Relaxed structures: Zn6S5Se

In Zn6S5Se, one S atom in 20 (site 5 of 5) was replaced by P, As or Br. All runs used one cell of 48 atoms, in which the atoms and the lattice relaxed.

P substituting for S (site 5 of 5) in Zn6S5Se (P3m1), 1 in 20, spin-polarized, relaxed in r2SCAN (VASP):
{"group": "P3m1", "cell": {"a": 7.661, "c": 18.975}, "sites": [["P", "1a", 0, 0, 0.9546], ["S", "1a", 0, 0, 0.6268], ["S", "1b", "1/3", "2/3", 0.12], ["S", "1b", "1/3", "2/3", 0.4628], ["S", "1b", "1/3", "2/3", 0.792], ["S", "3d", 0.0007, 0.5004, 0.6266], ["S", "3d", 0.3333, 0.1666, 0.4627], ["S", "3d", 0.3341, 0.1671, 0.7901], ["S", "3d", 0.335, 0.1675, 0.1215], ["S", "3d", 0.5007, 0.0014, 0.9561], ["Se", "1a", 0, 0, 0.2902], ["Se", "3d", 0.0003, 0.5002, 0.2906], ["Zn", "1a", 0, 0, 0.1601], ["Zn", "1a", 0, 0, 0.5041], ["Zn", "1a", 0, 0, 0.8339], ["Zn", "1b", "1/3", "2/3", 0.3407], ["Zn", "1b", "1/3", "2/3", 0.6687], ["Zn", "1b", "1/3", "2/3", 0.9956], ["Zn", "3d", 0.0002, 0.5001, 0.5039], ["Zn", "3d", 0.0009, 0.5004, 0.161], ["Zn", "3d", 0.3285, 0.1643, 0.9976], ["Zn", "3d", 0.3331, 0.1665, 0.3404], ["Zn", "3d", 0.3341, 0.1671, 0.6676], ["Zn", "3d", 0.501, 0.002, 0.832]]}

P substituting for S (site 5 of 5) in Zn6S5Se (P3m1), 1 in 20, spin-polarized, relaxed in PBEsol (Quantum ESPRESSO):
{"group": "P3m1", "cell": {"a": 7.606, "c": 18.866}, "sites": [["P", "1a", 0, 0, 0.9546], ["S", "1a", 0, 0, 0.627], ["S", "1b", "1/3", "2/3", 0.1196], ["S", "1b", "1/3", "2/3", 0.463], ["S", "1b", "1/3", "2/3", 0.7921], ["S", "3d", 0.0008, 0.5004, 0.6268], ["S", "3d", 0.3332, 0.1666, 0.4629], ["S", "3d", 0.334, 0.167, 0.7902], ["S", "3d", 0.3352, 0.1676, 0.1211], ["S", "3d", 0.5008, 0.0017, 0.9561], ["Se", "1a", 0, 0, 0.2896], ["Se", "3d", 0.0003, 0.5001, 0.2904], ["Zn", "1a", 0, 0, 0.1591], ["Zn", "1a", 0, 0, 0.5045], ["Zn", "1a", 0, 0, 0.8339], ["Zn", "1b", "1/3", "2/3", 0.3412], ["Zn", "1b", "1/3", "2/3", 0.6691], ["Zn", "1b", "1/3", "2/3", 0.9951], ["Zn", "3d", 0.0002, 0.5001, 0.5042], ["Zn", "3d", 0.0009, 0.5004, 0.1604], ["Zn", "3d", 0.3278, 0.1639, 0.997], ["Zn", "3d", 0.3327, 0.1664, 0.3409], ["Zn", "3d", 0.3343, 0.1671, 0.6679], ["Zn", "3d", 0.501, 0.0019, 0.8323]]}

As substituting for S (site 5 of 5) in Zn6S5Se (P3m1), 1 in 20, spin-polarized, relaxed in r2SCAN (VASP):
{"group": "P3m1", "cell": {"a": 7.674, "c": 19.006}, "sites": [["As", "1a", 0, 0, 0.9538], ["S", "1a", 0, 0, 0.6265], ["S", "1b", "1/3", "2/3", 0.1207], ["S", "1b", "1/3", "2/3", 0.4629], ["S", "1b", "1/3", "2/3", 0.7918], ["S", "3d", 0.0012, 0.5006, 0.626], ["S", "3d", 0.3331, 0.1666, 0.4627], ["S", "3d", 0.3358, 0.1679, 0.789], ["S", "3d", 0.3362, 0.1681, 0.1227], ["S", "3d", 0.5002, 0.0005, 0.9558], ["Se", "1a", 0, 0, 0.2902], ["Se", "3d", 0.0005, 0.5002, 0.2916], ["Zn", "1a", 0, 0, 0.1604], ["Zn", "1a", 0, 0, 0.5037], ["Zn", "1a", 0, 0, 0.8291], ["Zn", "1b", "1/3", "2/3", 0.3409], ["Zn", "1b", "1/3", "2/3", 0.6683], ["Zn", "1b", "1/3", "2/3", 0.9969], ["Zn", "3d", 0.0001, 0.5001, 0.5032], ["Zn", "3d", 0.0013, 0.5007, 0.1628], ["Zn", "3d", 0.3325, 0.1663, 0.3404], ["Zn", "3d", 0.3349, 0.1674, 0.6664], ["Zn", "3d", 0.3387, 0.1694, 0.9998], ["Zn", "3d", 0.5011, 0.0021, 0.8314]]}

As substituting for S (site 5 of 5) in Zn6S5Se (P3m1), 1 in 20, spin-polarized, relaxed in PBEsol (Quantum ESPRESSO):
{"group": "P3m1", "cell": {"a": 7.62, "c": 18.894}, "sites": [["As", "1a", 0, 0, 0.9535], ["S", "1a", 0, 0, 0.6268], ["S", "1b", "1/3", "2/3", 0.1204], ["S", "1b", "1/3", "2/3", 0.463], ["S", "1b", "1/3", "2/3", 0.7918], ["S", "3d", 0.0013, 0.5006, 0.6261], ["S", "3d", 0.333, 0.1665, 0.4629], ["S", "3d", 0.336, 0.168, 0.789], ["S", "3d", 0.3363, 0.1682, 0.1225], ["S", "3d", 0.5003, 0.0006, 0.9557], ["Se", "1a", 0, 0, 0.2899], ["Se", "3d", 0.0004, 0.5002, 0.2914], ["Zn", "1a", 0, 0, 0.1601], ["Zn", "1a", 0, 0, 0.5041], ["Zn", "1a", 0, 0, 0.8284], ["Zn", "1b", "1/3", "2/3", 0.3412], ["Zn", "1b", "1/3", "2/3", 0.6684], ["Zn", "1b", "1/3", "2/3", 0.9965], ["Zn", "3d", 0.0002, 0.5001, 0.5034], ["Zn", "3d", 0.0018, 0.5009, 0.1625], ["Zn", "3d", 0.3322, 0.1661, 0.3408], ["Zn", "3d", 0.3351, 0.1676, 0.6665], ["Zn", "3d", 0.3387, 0.1694, 0.9997], ["Zn", "3d", 0.5009, 0.0018, 0.8315]]}

Br substituting for S (site 5 of 5) in Zn6S5Se (P3m1), 1 in 20, relaxed in r2SCAN (VASP):
{"group": "P3m1", "cell": {"a": 7.737, "c": 18.931}, "sites": [["Br", "1a", 0, 0, 0.9555], ["S", "1a", 0, 0, 0.628], ["S", "1b", "1/3", "2/3", 0.1228], ["S", "1b", "1/3", "2/3", 0.4636], ["S", "1b", "1/3", "2/3", 0.7913], ["S", "3d", 0.0008, 0.5004, 0.6269], ["S", "3d", 0.0046, 0.5023, 0.9553], ["S", "3d", 0.3331, 0.1665, 0.4637], ["S", "3d", 0.3355, 0.1678, 0.1223], ["S", "3d", 0.338, 0.169, 0.7905], ["Se", "1a", 0, 0, 0.2909], ["Se", "3d", 0.5001, 0.0001, 0.2923], ["Zn", "1a", 0, 0, 0.1605], ["Zn", "1a", 0, 0, 0.5036], ["Zn", "1a", 0, 0, 0.8128], ["Zn", "1b", "1/3", "2/3", 0.3405], ["Zn", "1b", "1/3", "2/3", 0.6667], ["Zn", "1b", "1/3", "2/3", 0.9997], ["Zn", "3d", 0.0001, 0.5, 0.5029], ["Zn", "3d", 0.0008, 0.5004, 0.1631], ["Zn", "3d", 0.0012, 0.5006, 0.8304], ["Zn", "3d", 0.3323, 0.1662, 0.3405], ["Zn", "3d", 0.336, 0.168, 0.6654], ["Zn", "3d", 0.3727, 0.1863, 0.0017]]}

Br substituting for S (site 5 of 5) in Zn6S5Se (P3m1), 1 in 20, relaxed in PBEsol (Quantum ESPRESSO):
{"group": "P3m1", "cell": {"a": 7.686, "c": 18.783}, "sites": [["Br", "1a", 0, 0, 0.9555], ["S", "1a", 0, 0, 0.6281], ["S", "1b", "1/3", "2/3", 0.1228], ["S", "1b", "1/3", "2/3", 0.4638], ["S", "1b", "1/3", "2/3", 0.7912], ["S", "3d", 0.0007, 0.5004, 0.627], ["S", "3d", 0.0051, 0.5026, 0.9552], ["S", "3d", 0.333, 0.1665, 0.4639], ["S", "3d", 0.3355, 0.1677, 0.1223], ["S", "3d", 0.3382, 0.1691, 0.7906], ["Se", "1a", 0, 0, 0.2907], ["Se", "3d", 0.5001, 0.0001, 0.2922], ["Zn", "1a", 0, 0, 0.1602], ["Zn", "1a", 0, 0, 0.5036], ["Zn", "1a", 0, 0, 0.8135], ["Zn", "1b", "1/3", "2/3", 0.3408], ["Zn", "1b", "1/3", "2/3", 0.6663], ["Zn", "1b", "1/3", "2/3", 0.9997], ["Zn", "3d", 0.0001, 0.5, 0.5029], ["Zn", "3d", 0.0008, 0.5004, 0.1628], ["Zn", "3d", 0.0015, 0.5007, 0.8302], ["Zn", "3d", 0.3322, 0.1661, 0.3408], ["Zn", "3d", 0.3355, 0.1678, 0.6653], ["Zn", "3d", 0.3713, 0.1857, 0.0014]]}
